Crystal record: Ba2Sr2PBr5 (Immm)

This crystal was built from Sr4BiBr5 (C2/m) by replacing Bi by P, then replacing 50% of the Sr by Ba in an ordered pattern.

How was it computed?
We optimised the atoms and lattice with plane-wave HSE06 in VASP, keeping the symmetry. For comparison we relaxed it with r2SCAN (VASP) and the machine-learned potential MACE-MPA-0+D3(BJ).

Computing times, on virtual CPUs of a shared Intel Xeon server
Method | k-points | One run
HSE06 (VASP) | 3×2×3 | not given
r2SCAN (VASP) | 6×3×6 | not given
GLLB-SC (GPAW) | 6×3×6 | 11 min on 2 CPUs
OFR2 (VASP) | 6×3×6 | not given
DD-r2SCANH (VASP) | 3×2×3 | not given
MACE-MPA-0+D3(BJ) | n/a | under 1 s on 1 CPU
One run is the wall time to compute the 10-atom cell from scratch, at fixed geometry with those k-points, plus any analysis of its bands, orbitals and charges, which differs between methods. One run of DD-r2SCANH (VASP) leaves out the run for its permittivity. Semilocal runs correct the energies, forces and stresses of HSE06 (VASP) for a coarse k-mesh, and a single run's time leaves them out.

The formation energy's elemental references include the Br2 molecule and orthorhombic P. The HSE06 k-mesh is coarse, which can put its gap about 0.1 eV off.

What does the calculation predict?
Method | Band gap (eV) | Formation energy (eV/atom) | Volume per atom (Å³) | Bulk modulus (GPa)
HSE06 | 2.71 | −2.169 | 36.62 | n/a
r2SCAN | 2.19 | −2.314 | 36.35 | n/a
MACE-MPA-0+D3(BJ) | n/a | −2.178 | 34.97 | 30

In HSE06 the gap is direct; the valence edge is mainly P p; the conduction edge is mainly Sr d and Ba d. GLLB-SC in the program GPAW disagrees on the band gap, giving 4.18 eV. The hybrid DD-r2SCANH in the program VASP disagrees on the band gap, giving 3.57 eV.

What is known of its stability?
At 0 K, MACE-MPA-0+D3(BJ) finds no imaginary vibration in a supercell of 40 atoms.

Where are the atoms?
The crystal is orthorhombic (Immm). Its primitive cell in fractional coordinates:
a, b, c = 4.657, 8.58, 10.384 Å; α, β, γ = 114.4°, 102.96°, 90°
Br 0 0.5 0
Br 0.3326 0.0953 0.6653
Br 0.6674 0.9047 0.3347
Br 0.3326 0.57 0.6653
Br 0.6674 0.43 0.3347
Ba 0.1772 0.1772 0.3543
Ba 0.8228 0.8228 0.6457
Sr 0.5 0.7648 0
Sr 0.5 0.2352 0
P 0 0 0